Relaxed structures: ThO2

In ThO2, one O atom in 16 was replaced by H, N or F. All runs used one cell of 24 atoms, in which the atoms and the lattice relaxed.

H substituting for O in ThO2 (Fm-3m), 1 in 16, spin-polarized, relaxed in r2SCAN:
{"group": "F-43m", "cell": {"a": 11.205}, "sites": [["H", "4c", 0.25, 0.25, 0.25], ["O", "4a", 0, 0, 0], ["O", "4b", 0, 0, 0.5], ["O", "4d", 0.25, 0.25, 0.75], ["O", "24f", 0, 0, 0.2521], ["O", "24g", 0.0019, 0.25, 0.25], ["Th", "16e", 0.1236, 0.1236, 0.3764], ["Th", "16e", 0.1244, 0.1244, 0.8756]]}

H substituting for O in ThO2 (Fm-3m), 1 in 16, spin-polarized, relaxed in PBEsol:
{"group": "F-43m", "cell": {"a": 11.114}, "sites": [["H", "4a", 0, 0, 0], ["O", "4b", 0, 0, 0.5], ["O", "4c", 0.25, 0.25, 0.25], ["O", "4d", 0.25, 0.25, 0.75], ["O", "24f", 0, 0, 0.2479], ["O", "24g", 0.0021, 0.25, 0.25], ["Th", "16e", 0.1256, 0.1256, 0.6256], ["Th", "16e", 0.1263, 0.1263, 0.1263]]}

N substituting for O in ThO2 (Fm-3m), 1 in 16, spin-polarized, relaxed in r2SCAN:
{"group": "F-43m", "cell": {"a": 11.222}, "sites": [["N", "4c", 0.25, 0.25, 0.25], ["O", "4a", 0, 0, 0], ["O", "4b", 0, 0, 0.5], ["O", "4d", 0.25, 0.25, 0.75], ["O", "24f", 0, 0, 0.25], ["O", "24g", 0.001, 0.25, 0.75], ["Th", "16e", 0.1247, 0.1247, 0.3753], ["Th", "16e", 0.125, 0.125, 0.875]]}

N substituting for O in ThO2 (Fm-3m), 1 in 16, spin-polarized, relaxed in PBEsol:
{"group": "F-43m", "cell": {"a": 11.129}, "sites": [["N", "4a", 0, 0, 0], ["O", "4b", 0, 0, 0.5], ["O", "4c", 0.25, 0.25, 0.25], ["O", "4d", 0.25, 0.25, 0.75], ["O", "24f", 0, 0, 0.251], ["O", "24g", 0.0001, 0.25, 0.25], ["Th", "16e", 0.125, 0.125, 0.375], ["Th", "16e", 0.1251, 0.1251, 0.8749]]}

F substituting for O in ThO2 (Fm-3m), 1 in 16, spin-polarized, relaxed in r2SCAN:
{"group": "F-43m", "cell": {"a": 11.229}, "sites": [["F", "4a", 0, 0, 0], ["O", "4b", 0, 0, 0.5], ["O", "4c", 0.25, 0.25, 0.25], ["O", "4d", 0.25, 0.25, 0.75], ["O", "24f", 0, 0, 0.2428], ["O", "24g", 0.0005, 0.25, 0.75], ["Th", "16e", 0.1248, 0.1248, 0.6248], ["Th", "16e", 0.1287, 0.1287, 0.1287]]}

F substituting for O in ThO2 (Fm-3m), 1 in 16, spin-polarized, relaxed in PBEsol:
{"group": "F-43m", "cell": {"a": 11.14}, "sites": [["F", "4a", 0, 0, 0], ["O", "4b", 0, 0, 0.5], ["O", "4c", 0.25, 0.25, 0.25], ["O", "4d", 0.25, 0.25, 0.75], ["O", "24f", 0, 0, 0.2431], ["O", "24g", 0.0005, 0.25, 0.75], ["Th", "16e", 0.1247, 0.1247, 0.6247], ["Th", "16e", 0.1287, 0.1287, 0.1287]]}
